Relaxed structures: Cd2SeTe

In Cd2SeTe, every Cd atom was replaced by Zn or Hg. Each began in the structure of Cd2SeTe, and the atoms and the lattice relaxed within its symmetry.

Hg2SeTe (R3m), held on the lattice of Cd2SeTe, relaxed in PBE (VASP):
{"group": "R3m", "cell": {"a": 4.535, "c": 22.209}, "sites": [["Hg", "3a", 0, 0, 0.5046], ["Hg", "3a", 0, 0, 0.9958], ["Se", "3a", 0, 0, 0.6255], ["Te", "3a", 0, 0, 0.1241]]}
